Computed properties of TaNbO4 (Cmmm)

The starting structure is that of NbO2 (P4_2/mnm), with 1/2 of the Nb replaced by Ta in one ordered arrangement.

Method
Structure relaxed by PBEsol in the program VASP. Relaxed separately: the machine-learned potential CHGNet 0.3.0.

Computing times, on virtual CPUs of a shared server
Method | k-points | One run
PBEsol (VASP) | 8×8×14 | 2.4 min on 1 CPU
revTPSS (VASP) | 8×8×14 | 6.9 min on 2 CPUs
CHGNet 0.3.0 | n/a | under 1 s on 1 CPU
One run is the wall time to compute the 6-atom cell from scratch, at fixed geometry with those k-points, plus any analysis of its bands, orbitals and charges, which differs between methods.

A machine-learned potential finds that this structure, once disturbed, distorts and gains at least 54 meV per atom. The density of states is a broadened average over interpolated bands, and can be 20% or more from the value at the Fermi level itself.

Structure
The crystal is orthorhombic (Cmmm). Its primitive cell in POSCAR format:
TaNbO4
1.0
3.4859 -3.4897 0
3.4859 3.4897 0
0 0 2.8795
O Nb Ta
4 1 1
Direct
0.2863 0.7137 0
0.7908 0.7908 0.5
0.7137 0.2863 0
0.2092 0.2092 0.5
0.5 0.5 0.5
0 0 0

Stability
At 0 K, CHGNet 0.3.0 finds it unstable against strain.

Properties
Method | Formation energy (eV/atom) | Volume per atom (Å³) | Density of states at E_F (states/eV per atom)
PBEsol | −2.672 | 11.68 | 0.48
CHGNet 0.3.0 | n/a | 12.17 | n/a

It has no band gap in PBEsol, and the states at the Fermi level are mainly Nb d and Ta d.